Relaxed structures: Ti2Ag

In Ti2Ag, one Ag atom in 9 was replaced by Mg, In or Au. All runs used one cell of 27 atoms, in which the atoms and the lattice relaxed.

Mg substituting for Ag in Ti2Ag (I4/mmm), 1 in 9, relaxed in LDA:
{"group": "I4/mmm", "cell": {"a": 8.427, "c": 12.225}, "sites": [["Ag", "8h", 0.169, 0.169, 0.5], ["Ag", "8i", 0, 0.3301, 0], ["Mg", "2a", 0, 0, 0], ["Ti", "4e", 0, 0, 0.3335], ["Ti", "16m", 0.1658, 0.1658, 0.177], ["Ti", "16n", 0, 0.3353, 0.3298]]}

In substituting for Ag in Ti2Ag (I4/mmm), 1 in 9, relaxed in LDA:
{"group": "I4/mmm", "cell": {"a": 8.44, "c": 12.229}, "sites": [["Ag", "8h", 0.1677, 0.1677, 0.5], ["Ag", "8i", 0, 0.3344, 0], ["In", "2a", 0, 0, 0], ["Ti", "4e", 0, 0, 0.3327], ["Ti", "16m", 0.1659, 0.1659, 0.1753], ["Ti", "16n", 0, 0.3347, 0.329]]}

Au substituting for Ag in Ti2Ag (I4/mmm), 1 in 9, relaxed in LDA (doubtful):
{"group": "I4/mmm", "cell": {"a": 8.552, "c": 11.81}, "sites": [["Ag", "8h", 0.1661, 0.1661, 0.5], ["Ag", "8i", 0, 0.3349, 0], ["Au", "2a", 0, 0, 0], ["Ti", "4e", 0, 0, 0.3282], ["Ti", "16m", 0.1665, 0.1665, 0.1704], ["Ti", "16n", 0, 0.333, 0.3281]]}

Au substituting for Ag in Ti2Ag (I4/mmm), 1 in 9, relaxed in r2SCAN:
{"group": "I4/mmm", "cell": {"a": 8.832, "c": 11.806}, "sites": [["Ag", "8h", 0.166, 0.166, 0.5], ["Ag", "8i", 0, 0.335, 0], ["Au", "2a", 0, 0, 0], ["Ti", "4e", 0, 0, 0.3283], ["Ti", "16m", 0.1666, 0.1666, 0.1702], ["Ti", "16n", 0, 0.3328, 0.3281]]}
